Crystal record: LiMgFeO3 (Imm2)

The starting structure is a calculated one, made by putting other elements into a structure from the Materials Project or the Crystallography Open Database and relaxing it with the learned potential PET-OMat.

How was it computed?
We optimised the atoms and lattice with plane-wave r2SCAN in VASP, keeping the symmetry. We then ran the hybrid HSE06 (VASP) on the result.

Computing times, on virtual CPUs of a shared Intel Xeon server
Method | k-points | One run
r2SCAN (VASP) | 6×5×6 | not given
SCAN (VASP) | 6×5×6 | not given
LMBJ (VASP) | 6×5×6 | not given
DD-RSH-CAM (VASP) | 3×3×3 | not given
HSE06 (VASP) | 3×3×3 | not given
PBEsol+DMFT (w2dynamics) | 12×12×12 | 6.1 min on 8 CPUs
One run is the wall time to compute the 12-atom cell from scratch, at fixed geometry with those k-points, plus any analysis of its bands, orbitals and charges, which differs between methods. One run of DD-RSH-CAM (VASP) leaves out the run for its permittivity. DMFT's k-points and times are for primitive cells, which can have fewer atoms, and one run covers its bands and all the iterations of its loop.

Bulk LiMgFeO3 was computed with one antiparallel order, which can lower its symmetry. At its relaxed geometry under PBEsol, the parallel order ends about 135 meV per magnetic atom higher, and no other order was tried.

Where are the atoms?
The crystal is orthorhombic (Imm2). Its 12-atom cell in POSCAR format:
LiMgFeO3
1.0
0 -4.0765 2.954
0 4.0746 2.956
-4.4608 2.0382 -1.477
Li O Mg Fe
2 6 2 2
Direct
0.9994 0 0.9987
0.4994 0.5 0.9987
0.5619 0.75 0.6237
0.4174 0.25 0.3349
0.7471 0.25 0.9943
0.0619 0.25 0.6237
0.9174 0.75 0.3349
0.2471 0.75 0.9943
0.3313 0 0.6625
0.8313 0.5 0.6625
0.6569 0 0.3139
0.1569 0.5 0.3139

What does the calculation predict?
Band gap (eV): r2SCAN gives 1.46, HSE06 gives 3.42
Formation energy (eV/atom): r2SCAN gives −2.299
Volume per atom (Å³): r2SCAN gives 8.95
Harmonic-mean electron mass (m_e): r2SCAN gives 3.253

In r2SCAN the gap is direct; the valence edge is mainly O p and Fe d; the conduction edge is mainly Fe d. In Quantum ESPRESSO, PBEsol gives a band gap of 0.56 eV (while in VASP it gives 0.42 eV). The hybrid DD-RSH-CAM in the program VASP disagrees on the band gap, giving 5.28 eV. PBEsol in the program VASP disagrees on the band gap, giving 0.42 eV. Dynamical mean-field theory (PBEsol+DMFT in w2dynamics; U = 7.2 eV and J = 0.82 eV on Fe d; a static U of 8 eV on O p) describes the paramagnet at 600 K. Such results depend on U and J, and a gap is typically 0.6 eV off. The paramagnet is an insulator, whose states are 40% Fe d just below the gap and 97% just above. It has a gap of about 3.6 eV and unscreened d moments of up to 4.7 μB.

What has been measured?
A sample of this composition has been made, with a cell that fits Fm-3m (Waychunas et al., 1994).

What is known of its stability?
At 0 K, PBEsol in the program VASP finds no imaginary vibration at the zone centre.